Relaxed structures: Mg2Sc2Zr

Films of Mg2Sc2Zr were cut with (001) or (101) faces. Each has the bulk's composition, and bare surfaces. Indices refer to the conventional cell of the ordered crystal (I4/mmm). The in-plane lattice was held at the bulk's, and all atoms relaxed.

Mg2Sc2Zr (I4/mmm), relaxed in PBEsol:
{"group": "I4/mmm", "cell": {"a": 3.217, "c": 21.996}, "sites": [["Mg", "4e", 0, 0, 0.2017], ["Sc", "4e", 0, 0, 0.4021], ["Zr", "2a", 0, 0, 0]]}

The (001) surface of Mg2Sc2Zr (I4/mmm), 11.0 Å film, relaxed in r2SCAN:
5
Lattice="3.2663 0 0 0 3.2663 0 0 0 21.8712" pbc="T T F"
Mg 1.633 1.633 6.54
Sc 0 0 8.731
Zr 1.633 1.633 10.936
Sc 0 0 13.14
Mg 1.633 1.633 15.332

The (001) surface of Mg2Sc2Zr (I4/mmm), 11.0 Å film, relaxed in PBEsol:
5
Lattice="3.2168 0 0 0 3.2168 0 0 0 21.8712" pbc="T T F"
Mg 1.608 1.608 6.584
Sc 0 0 8.772
Zr 1.608 1.608 10.936
Sc 0 0 13.099
Mg 1.608 1.608 15.287

The (101) surface of Mg2Sc2Zr (I4/mmm), 9.5 Å film, relaxed in r2SCAN:
15
Lattice="3.2663 0 0 -1.6331 11.1388 0 0 0 21.9257" pbc="T T F"
Sc 1.633 1.697 6.525
Mg 1.633 6.751 7.03
Zr 1.633 10.547 7.817
Mg 0 4.106 8.116
Sc 0 8.209 9.209
Sc 1.633 1.486 9.538
Mg 1.633 5.743 10.322
Zr 1.633 10.206 10.963
Mg 0 3.53 11.604
Sc 0 7.787 12.388
Sc 1.633 1.064 12.717
Mg 1.633 5.167 13.809
Zr 1.633 9.864 14.108
Mg 0 2.522 14.896
Sc 0 7.576 15.401

The (101) surface of Mg2Sc2Zr (I4/mmm), 9.5 Å film, relaxed in PBEsol:
15
Lattice="3.2168 0 0 -1.6084 11.1151 0 0 0 21.9257" pbc="T T F"
Sc 1.608 1.636 6.573
Mg 1.608 6.71 7.089
Zr 1.608 10.528 7.881
Mg 0 4.013 8.154
Sc 0 8.224 9.228
Sc 1.608 1.445 9.568
Mg 1.608 5.753 10.332
Zr 1.608 10.184 10.963
Mg 0 3.5 11.593
Sc 0 7.808 12.358
Sc 1.608 1.029 12.697
Mg 1.608 5.241 13.772
Zr 1.608 9.84 14.045
Mg 0 2.544 14.836
Sc 0 7.617 15.353
